Relaxed structures: Mo2ReSe6

Sheets with different numbers of (001) layers were taken from layered Mo2ReSe6, stacked as in the bulk. Indices refer to the conventional cell of the ordered crystal (Cm). On the hexagonal axes of the simpler crystal in which Mo and Re aren't told apart, (001) is of the type {0001}. Each sheet stands free in vacuum, and its atoms and in-plane lattice relaxed.

Mo2ReSe6 (Cm), relaxed in rVV10:
{"group": "Cm", "cell": {"a": 17.548, "b": 3.342, "c": 6.787, "beta": 106.54}, "sites": [["Mo", "2a", 0.1115, 0, 0.9992], ["Mo", "2a", 0.2719, 0.5, 0.9996], ["Re", "2a", 0.4505, 0, 0.9998], ["Se", "2a", 0.0272, 0.5, 0.7366], ["Se", "2a", 0.0852, 0.5, 0.262], ["Se", "2a", 0.1919, 0, 0.7364], ["Se", "2a", 0.2501, 0, 0.2635], ["Se", "2a", 0.3617, 0.5, 0.7507], ["Se", "2a", 0.4163, 0.5, 0.2491]]}

A sheet of Mo2ReSe6 (Cm), 1 layer, relaxed in r2SCAN+D3(BJ):
9
Lattice="8.8543 0.0086 0 -0.6168 3.2382 0 0 0 16.4295" pbc="T T F"
Se 7.58 1.444 6.548
Se 4.464 2.528 6.537
Se 1.9 0.362 6.647
Mo 3.915 0.746 8.213
Re 0.523 1.777 8.213
Mo 6.322 2.882 8.213
Se 1.9 0.362 9.778
Se 7.58 1.444 9.878
Se 4.464 2.528 9.889

A sheet of Mo2ReSe6 (Cm), 1 layer, relaxed in rVV10:
9
Lattice="8.9773 0.0102 0 -0.6248 3.2805 0 0 0 16.4295" pbc="T T F"
Se 7.682 1.463 6.507
Se 4.529 2.562 6.501
Se 1.93 0.368 6.616
Mo 3.975 0.757 8.213
Re 0.52 1.799 8.213
Mo 6.412 2.921 8.213
Se 1.93 0.368 9.809
Se 7.682 1.463 9.918
Se 4.528 2.562 9.925

A sheet of Mo2ReSe6 (Cm), 2 layers, relaxed in r2SCAN+D3(BJ):
18
Lattice="8.8355 0.0067 0 -0.6162 3.235 0 0 0 22.9376" pbc="T T F"
Se 7.571 1.442 6.573
Se 4.458 2.525 6.56
Se 1.9 0.362 6.675
Mo 3.91 0.745 8.24
Re 0.529 1.777 8.243
Mo 6.313 2.879 8.238
Se 1.902 0.362 9.817
Se 7.569 1.442 9.908
Se 4.457 2.525 9.919
Se 0.604 1.791 13.024
Se 6.328 2.881 13.019
Se 3.766 0.717 13.117
Mo 5.773 1.1 14.693
Re 2.399 2.133 14.692
Mo 8.184 3.235 14.694
Se 3.768 0.718 16.261
Se 0.603 1.791 16.36
Se 6.325 2.881 16.371

A sheet of Mo2ReSe6 (Cm), 2 layers, relaxed in rVV10:
18
Lattice="8.9488 0.0051 0 -0.6247 3.2799 0 0 0 22.9376" pbc="T T F"
Se 7.662 1.459 6.502
Se 4.51 2.559 6.494
Se 1.922 0.366 6.608
Mo 3.954 0.753 8.209
Re 0.53 1.8 8.212
Mo 6.394 2.917 8.206
Se 1.924 0.366 9.829
Se 7.661 1.459 9.92
Se 4.51 2.558 9.928
Se 0.614 1.816 13.009
Se 6.412 2.921 13.012
Se 3.818 0.727 13.107
Mo 5.85 1.114 14.724
Re 2.429 2.162 14.723
Mo 8.297 3.28 14.725
Se 3.821 0.728 16.327
Se 0.613 1.816 16.432
Se 6.411 2.921 16.438
